Fe4Cu2PtNi (Amm2)

Fe4Cu2PtNi was built from Co6PtNi (P-6m2; itself made from Co3Ni by substitution) by replacing Co by Fe, then replacing 33.3% of the Fe by Cu in an ordered pattern.

How was it computed?
r2SCAN: meta-GGA DFT (VASP), gave the structure
PBEsol: plane-wave DFT (VASP), relaxed for itself
PET-OMat-S: machine-learned potential, relaxed for itself

Computing times, on virtual CPUs of a shared AMD EPYC server
Method | k-points | One run
r2SCAN (VASP) | 8×8×9 | 6.4 min on 16 CPUs
PBEsol (VASP) | 8×8×9 | 3.8 min on 8 CPUs
PET-OMat-S | n/a | under 1 s on 1 CPU
One run is the wall time to compute the 8-atom cell from scratch, at fixed geometry with those k-points, plus any analysis of its bands, orbitals and charges, which differs between methods.

r2SCAN tends to overstate a metal's moments. The spins were started parallel, and another order may lie lower.

Where are the atoms?
The crystal is orthorhombic (Amm2). Its primitive cell in JSON:
{"lattice_angstrom": [[2.5321, 0.0, 4.3858], [2.7036, 0.0, -4.4847], [0.0, 4.2086, 0.0]], "species": ["Cu", "Cu", "Fe", "Fe", "Fe", "Fe", "Ni", "Pt"], "fractional": [[0.1656, 0.3312, 0.0], [0.829, 0.6579, 0.5], [0.8261, 0.1645, 0.5], [0.3384, 0.1645, 0.5], [0.1722, 0.8435, 0.0], [0.6713, 0.8435, 0.0], [0.6665, 0.3331, 0.0], [0.3309, 0.6617, 0.5]]}

What is known of its stability?
At 0 K, PET-OMat-S finds no imaginary vibration in a supercell of 64 atoms.

What does the calculation predict?
Method | Formation energy (eV/atom) | Spin moment per atom (μB) | Volume per atom (Å³) | Bulk modulus (GPa)
r2SCAN | −0.024 | 1.58 | 12.21 | n/a
PBEsol | 0.026 | 1.45 | 11.77 | n/a
PET-OMat-S | 0.000 | n/a | 12.27 | 164

It has no band gap in r2SCAN, and the states at the Fermi level are mainly Fe d.